Relaxed structures: AgAuCuBi

In AgAuCuBi, every Au atom was replaced by Co, Ni or Pd. Each began in the structure of AgAuCuBi, and the atoms and the lattice relaxed within its symmetry.

AgAuCuBi (P3m1), unstable to distortion according to a learned potential, relaxed in PBEsol (VASP):
{"group": "P3m1", "cell": {"a": 3.198, "c": 8.656}, "sites": [["Ag", "1b", "1/3", "2/3", 0.5161], ["Au", "1a", 0, 0, 0.2727], ["Bi", "1b", "1/3", "2/3", 0.9816], ["Cu", "1a", 0, 0, 0.7296]]}

AgNiCuBi (P3m1), held on the lattice of AgAuCuBi, relaxed in PBEsol (VASP):
{"group": "P3m1", "cell": {"a": 3.198, "c": 8.656}, "sites": [["Ag", "1b", "1/3", "2/3", 0.49], ["Bi", "1b", "1/3", "2/3", 0.0327], ["Cu", "1a", 0, 0, 0.7167], ["Ni", "1a", 0, 0, 0.2606]]}
